Relaxed structures: YFeSi

In YFeSi, one Y atom in 8 was replaced by Ti, Zr or La. All runs used one cell of 24 atoms, in which the atoms and the lattice relaxed.

YFeSi (P4/nmm), relaxed in r2SCAN (VASP):
{"group": "P4/nmm", "origin": 2, "cell": {"a": 4.041, "c": 6.446}, "sites": [["Fe", "2a", 0.25, 0.75, 0], ["Si", "2c", 0.25, 0.25, 0.8241], ["Y", "2c", 0.25, 0.25, 0.3122]]}

Ti substituting for Y in YFeSi (P4/nmm), 1 in 8, relaxed in r2SCAN (VASP):
{"group": "I4mm", "cell": {"a": 8.0, "c": 12.93}, "sites": [["Fe", "8d", 0, 0.2458, 0.0024], ["Fe", "8d", 0, 0.2514, 0.5024], ["Si", "2a", 0, 0, 0.4181], ["Si", "2a", 0, 0, 0.9062], ["Si", "4b", 0, 0.5, 0.4121], ["Si", "8c", 0.2484, 0.2484, 0.0915], ["Ti", "2a", 0, 0, 0.1187], ["Y", "2a", 0, 0, 0.6598], ["Y", "4b", 0, 0.5, 0.1585], ["Y", "8c", 0.2468, 0.2468, 0.3428]]}

Ti substituting for Y in YFeSi (P4/nmm), 1 in 8, relaxed in PBEsol (Quantum ESPRESSO):
{"group": "I4mm", "cell": {"a": 7.9, "c": 12.922}, "sites": [["Fe", "8d", 0, 0.2469, 0.0022], ["Fe", "8d", 0, 0.2519, 0.5024], ["Si", "2a", 0, 0, 0.4169], ["Si", "2a", 0, 0, 0.9059], ["Si", "4b", 0, 0.5, 0.4104], ["Si", "8c", 0.2482, 0.2482, 0.093], ["Ti", "2a", 0, 0, 0.1207], ["Y", "2a", 0, 0, 0.6612], ["Y", "4b", 0, 0.5, 0.1609], ["Y", "8c", 0.2468, 0.2468, 0.3406]]}

Zr substituting for Y in YFeSi (P4/nmm), 1 in 8, relaxed in r2SCAN (VASP):
{"group": "I4mm", "cell": {"a": 8.031, "c": 12.874}, "sites": [["Fe", "8d", 0, 0.2479, 0.0013], ["Fe", "8d", 0, 0.2504, 0.5014], ["Si", "2a", 0, 0, 0.4124], ["Si", "2a", 0, 0, 0.9088], ["Si", "4b", 0, 0.5, 0.4117], ["Si", "8c", 0.2488, 0.2488, 0.0902], ["Y", "2a", 0, 0, 0.6575], ["Y", "4b", 0, 0.5, 0.158], ["Y", "8c", 0.2477, 0.2477, 0.3428], ["Zr", "2a", 0, 0, 0.1391]]}

Zr substituting for Y in YFeSi (P4/nmm), 1 in 8, relaxed in PBEsol (Quantum ESPRESSO):
{"group": "I4mm", "cell": {"a": 7.93, "c": 12.866}, "sites": [["Fe", "8d", 0, 0.2486, 0.0013], ["Fe", "8d", 0, 0.2503, 0.5012], ["Si", "2a", 0, 0, 0.4103], ["Si", "2a", 0, 0, 0.9083], ["Si", "4b", 0, 0.5, 0.4103], ["Si", "8c", 0.2487, 0.2487, 0.0916], ["Y", "2a", 0, 0, 0.6593], ["Y", "4b", 0, 0.5, 0.1602], ["Y", "8c", 0.248, 0.248, 0.3405], ["Zr", "2a", 0, 0, 0.1425]]}

La substituting for Y in YFeSi (P4/nmm), 1 in 8, relaxed in r2SCAN (VASP):
{"group": "I4mm", "cell": {"a": 8.096, "c": 13.056}, "sites": [["Fe", "8d", 0, 0.2504, 0.9993], ["Fe", "8d", 0, 0.2505, 0.4986], ["La", "2a", 0, 0, 0.1667], ["Si", "2a", 0, 0, 0.4179], ["Si", "2a", 0, 0, 0.9121], ["Si", "4b", 0, 0.5, 0.4116], ["Si", "8c", 0.2483, 0.2483, 0.586], ["Y", "2a", 0, 0, 0.6546], ["Y", "4b", 0, 0.5, 0.1538], ["Y", "8c", 0.2466, 0.2466, 0.8455]]}

La substituting for Y in YFeSi (P4/nmm), 1 in 8, relaxed in PBEsol (Quantum ESPRESSO):
{"group": "I4mm", "cell": {"a": 7.99, "c": 13.056}, "sites": [["Fe", "8d", 0, 0.2504, 0.9995], ["Fe", "8d", 0, 0.251, 0.4987], ["La", "2a", 0, 0, 0.167], ["Si", "2a", 0, 0, 0.4162], ["Si", "2a", 0, 0, 0.9112], ["Si", "4b", 0, 0.5, 0.4105], ["Si", "8c", 0.2481, 0.2481, 0.587], ["Y", "2a", 0, 0, 0.6569], ["Y", "4b", 0, 0.5, 0.1565], ["Y", "8c", 0.2474, 0.2474, 0.8434]]}
